Computed properties of Ag2InSn (Amm2)

The starting structure is a calculated one from the Alexandria database (agm003617397).

The geometry is from PBEsol (our DFT code, 420 eV cutoff) under symmetry constraints. Values from the machine-learned potential SevenNet-l3i5 follow a separate relaxation.

Computing times, on virtual CPUs of a shared AMD EPYC server
Method | k-points | One run
PBEsol (our DFT code) | 8×10×10 | 51 s on 1 CPU
r2SCAN (our DFT code) | 8×10×10 | 47 s on 1 CPU
r2SCAN (VASP) | 8×10×10 | not given
HSE06 (our DFT code) | 7×8×8 | 61 s on 4 CPUs
HISS (our DFT code) | 7×8×8 | 68 s on 4 CPUs
SevenNet-l3i5 | n/a | under 1 s on 1 CPU
One run is the wall time to compute the 4-atom cell from scratch, at fixed geometry with those k-points, plus any analysis of its bands, orbitals and charges, which differs between methods.

The plasma energy is the unscreened one, from the bands' slopes on the Fermi surface, which was sampled on a fine grid of its own, and not on the k-mesh. It is not the plasmon's energy, which is shifted by transitions between bands. Among metals that have been measured, Drude fits to optical data mostly come within 10% of such values for simple and noble metals. They are up to about 40% lower for transition metals and their compounds, and lower still for strongly correlated ones. The mean over directions is a root mean square. The product ρλ of resistivity and mean free path follows from the Fermi surface alone, which was sampled on a fine grid of its own, and not on the k-mesh. It assumes one mean free path λ for all electrons, and gives neither ρ nor λ by itself. The smaller it is, the less resistivity a thin film's or wire's surfaces add. As a guide to real films it is rough: among metals that have been measured, fits to resistivity against thickness match it for some, and are larger for most, at times tenfold. The mean over directions is a harmonic one.

Formation energy (eV/atom): PBEsol gives −0.022, SevenNet-l3i5 gives −0.003
Volume per atom (Å³): PBEsol gives 20.86, SevenNet-l3i5 gives 22.36
Drude plasma energy (mean over directions), in eV: PBEsol gives 6.85
Resistivity times mean free path, ρλ (mean over directions), in 10⁻¹⁶ Ω m²: PBEsol gives 11.9

It has no band gap in PBEsol. It has none in HSE06 or HISS either.

At 0 K, PBEsol finds an imaginary vibration in a supercell of 192 atoms, which may only come from too few k-points, though r2SCAN in our DFT code finds no imaginary vibration at the zone centre.

The crystal is orthorhombic (Amm2). Its primitive cell in POSCAR format:
Ag2InSn
1.0
4.5241 0 0
0 1.7673 5.2193
0 -1.7673 5.2193
Ag In Sn
2 1 1
Direct
0 0.0001 0.0001
0.5 0.8377 0.8377
0 0.2707 0.2707
0.5 0.5676 0.5676